MgZrPdZn (F-43m)

The starting structure is a calculated one from the Open Quantum Materials Database.

Structure relaxed by r2SCAN in our DFT code. Relaxed separately: PBEsol (our DFT code).

Computing times, on virtual CPUs of a shared AMD EPYC server
Method | k-points | One run
r2SCAN (our DFT code) | 11×11×11 | 26 s on 1 CPU
PBEsol (our DFT code) | 11×11×11 | 19 s on 1 CPU
OFR2 (VASP) | 11×11×11 | not given
MS2 (VASP) | 11×11×11 | not given
HSE06 (our DFT code) | 9×9×9 | 43 s on 4 CPUs
HSEsol+SOC (our DFT code) | 9×9×9 | 85 s on 16 CPUs
One run is the wall time to compute the 4-atom cell from scratch, at fixed geometry with those k-points, plus any analysis of its bands, orbitals and charges, which differs between methods.

The plasma energy is the unscreened one, from the bands' slopes on the Fermi surface, which was sampled on a fine grid of its own, and not on the k-mesh. It is not the plasmon's energy, which is shifted by transitions between bands. Among metals that have been measured, Drude fits to optical data mostly come within 10% of such values for simple and noble metals. They are up to about 40% lower for transition metals and their compounds, and lower still for strongly correlated ones. The resistivity is only the part that phonons cause in a perfect, ordered crystal, by the Boltzmann equation with harmonic phonons and no thermal expansion. ABINIT's is scaled to our DFT code's PBEsol plasma energy. In tests, half of 74 compounds measured 1.1 to 2 times r2SCAN's value, or 1.2 to 2.1 times PBEsol's, in part from their defects. A quarter measured more, carbides often several times as much, and a few about a third less than was computed.

{"space_group": "F-43m (No. 216)", "abc_angstrom": [6.517, 6.517, 6.517], "angles": [90, 90, 90], "sites": [["Mg", "4a", 0, 0, 0], ["Zn", "4d", 0.25, 0.25, 0.75], ["Zr", "4b", 0, 0, 0.5], ["Pd", "4c", 0.25, 0.25, 0.25]]}

Method | Formation energy (eV/atom) | Volume per atom (Å³) | Resistivity from phonons at 300 K (mean over directions), in μΩ cm | Drude plasma energy (mean over directions), in eV
r2SCAN | −0.510 | 17.30 | 31.4 | 3.74
PBEsol | −0.493 | 16.95 | 32.9 | 3.52

It has no band gap in r2SCAN, and the states at the Fermi level are mainly Zr d. It has none in HSE06 or HSEsol+SOC either.

At 0 K, r2SCAN finds no imaginary vibration in a supercell of 256 atoms.